BaPbSn2O6 (Cm)

BaPbSn2O6 was built from BaPbZr2O6 (Cm; itself made from BaTiO3 by substitution) by replacing Zr by Sn.

Method
We optimised the atoms and lattice with plane-wave r2SCAN in our DFT code, keeping the symmetry. We then ran mBJ (VASP) on the result. For comparison we relaxed it with PBEsol (our DFT code).

Computing times, on virtual CPUs of a shared Intel Xeon (Granite Rapids) server
Method | k-points | One run
r2SCAN (our DFT code) | 6×6×3 | 63 s on 1 CPU
r2SCAN (VASP) | 6×6×3 | not given
PBEsol (our DFT code) | 6×6×3 | 34 s on 1 CPU
mBJ (VASP) | 6×6×3 | not given
One run is the wall time to compute the 10-atom cell from scratch, at fixed geometry with those k-points, plus any analysis of its bands, orbitals and charges, which differs between methods.

To within 0.02 Å, the relaxed crystal has the higher symmetry Amm2. In a test of crystals so near a higher symmetry, about one in twenty had stopped over 1 meV per atom short of its minimum. Spin-orbit coupling is left out of the properties listed below, though the crystal holds Pb.

Structure
data_BaPbSn2O6
_symmetry_space_group_name_H-M 'Cm'
_symmetry_Int_Tables_number 8
_cell_length_a 5.839
_cell_length_b 5.806
_cell_length_c 8.213
_cell_angle_alpha 90
_cell_angle_beta 90
_cell_angle_gamma 90
loop_
_atom_site_label
_atom_site_fract_x
_atom_site_fract_y
_atom_site_fract_z
O1 0.265 0.2582 0.2455
O2 0.5048 0 0.4971
O3 0.2649 0.2582 0.7486
O4 0.5338 0 0.9971
Sn1 0.5021 0 0.2456
Sn2 0.5021 0 0.7486
Ba1 0.0051 0 0.4972
Pb1 0.9502 0 0.9972

Sn has 6 O at 2.04 to 2.08 Å.

Stability
At 0 K, PBEsol finds it unstable, with imaginary vibration at the zone centre (down to 35i cm⁻¹).

Properties
Property | r2SCAN | mBJ | PBEsol
Band gap (eV) | 1.80 | 2.73 | 1.07
Formation energy (eV/atom) | −2.011 | n/a | −1.869
Volume per atom (Å³) | 13.92 | n/a | 13.87
Harmonic-mean electron mass (m_e) | 0.252 | 0.305 | 0.233
Highest TO phonon at Γ (cm⁻¹) | n/a | n/a | 690

In r2SCAN the gap is indirect; the valence edge is mainly O p; the conduction edge is mainly Sn s.